Relaxed structures: Ga3Al5N3As5

Biaxial strain was applied to Ga3Al5N3As5 in the (100) plane. Positive strain is tensile. Indices refer to the conventional cell of the ordered crystal (Cm). The atoms and the rest of the lattice relaxed, so that the only stress is the imposed one.

Ga3Al5N3As5 (Cm), +0.5% biaxial strain in the (100) plane, relaxed in PBEsol (VASP):
{"group": "Cm", "cell": {"a": 23.281, "b": 3.83, "c": 6.668, "beta": 91.98}, "sites": [["Al", "2a", 0.0282, 0, 0.9498], ["Al", "2a", 0.1258, 0.5, 0.8636], ["Al", "2a", 0.2319, 0.5, 0.204], ["Al", "2a", 0.364, 0.5, 0.6017], ["Al", "2a", 0.388, 0, 0.1144], ["As", "2a", 0.2082, 0, 0.4207], ["As", "2a", 0.3373, 0, 0.7912], ["As", "2a", 0.3392, 0.5, 0.2514], ["As", "2a", 0.4676, 0.5, 0.6443], ["As", "2a", 0.4951, 0, 0.1383], ["Ga", "2a", 0.012, 0.5, 0.4999], ["Ga", "2a", 0.1143, 0, 0.5628], ["Ga", "2a", 0.2339, 0, 0.8071], ["N", "2a", 0.0919, 0.5, 0.5914], ["N", "2a", 0.1061, 0, 0.8823], ["N", "2a", 0.2064, 0.5, 0.9273]]}

Ga3Al5N3As5 (Cm), +1% biaxial strain in the (100) plane, relaxed in PBEsol (VASP):
{"group": "Cm", "cell": {"a": 23.19, "b": 3.849, "c": 6.702, "beta": 91.92}, "sites": [["Al", "2a", 0.1121, 0.5, 0.8857], ["Al", "2a", 0.1363, 0, 0.3984], ["Al", "2a", 0.2684, 0, 0.7953], ["Al", "2a", 0.3744, 0, 0.1373], ["Al", "2a", 0.4719, 0.5, 0.051], ["As", "2a", 0.0045, 0.5, 0.8622], ["As", "2a", 0.0322, 0, 0.357], ["As", "2a", 0.1607, 0, 0.7484], ["As", "2a", 0.1625, 0.5, 0.209], ["As", "2a", 0.2916, 0.5, 0.579], ["Ga", "2a", 0.2663, 0.5, 0.1912], ["Ga", "2a", 0.3857, 0.5, 0.4358], ["Ga", "2a", 0.488, 0, 0.5009], ["N", "2a", 0.2937, 0, 0.0712], ["N", "2a", 0.3938, 0.5, 0.1196], ["N", "2a", 0.408, 0, 0.408]]}

Ga3Al5N3As5 (Cm), +1.5% biaxial strain in the (100) plane, relaxed in PBEsol (VASP):
{"group": "Cm", "cell": {"a": 23.102, "b": 3.868, "c": 6.735, "beta": 91.87}, "sites": [["Al", "2a", 0.1122, 0.5, 0.8859], ["Al", "2a", 0.1366, 0, 0.3986], ["Al", "2a", 0.2687, 0, 0.7947], ["Al", "2a", 0.3745, 0, 0.1381], ["Al", "2a", 0.472, 0.5, 0.0516], ["As", "2a", 0.0041, 0.5, 0.8626], ["As", "2a", 0.032, 0, 0.3581], ["As", "2a", 0.1605, 0, 0.7482], ["As", "2a", 0.1624, 0.5, 0.2093], ["As", "2a", 0.2915, 0.5, 0.5789], ["Ga", "2a", 0.2665, 0.5, 0.1894], ["Ga", "2a", 0.3857, 0.5, 0.4344], ["Ga", "2a", 0.4879, 0, 0.5015], ["N", "2a", 0.2938, 0, 0.0698], ["N", "2a", 0.3937, 0.5, 0.1214], ["N", "2a", 0.4078, 0, 0.4074]]}

Ga3Al5N3As5 (Cm), +1.5% biaxial strain in the (100) plane, other dimensions held, relaxed in PBEsol (VASP):
{"group": "Cm", "cell": {"a": 23.376, "b": 3.868, "c": 6.735, "beta": 92.06}, "sites": [["Al", "2a", 0.1126, 0.5, 0.8848], ["Al", "2a", 0.1356, 0, 0.3973], ["Al", "2a", 0.2685, 0, 0.795], ["Al", "2a", 0.3742, 0, 0.1377], ["Al", "2a", 0.4719, 0.5, 0.0516], ["As", "2a", 0.005, 0.5, 0.8634], ["As", "2a", 0.0316, 0, 0.3585], ["As", "2a", 0.1608, 0, 0.7469], ["As", "2a", 0.1624, 0.5, 0.2092], ["As", "2a", 0.2923, 0.5, 0.5792], ["Ga", "2a", 0.2659, 0.5, 0.1922], ["Ga", "2a", 0.3858, 0.5, 0.434], ["Ga", "2a", 0.4875, 0, 0.5019], ["N", "2a", 0.2938, 0, 0.0708], ["N", "2a", 0.3942, 0.5, 0.1201], ["N", "2a", 0.408, 0, 0.4073]]}
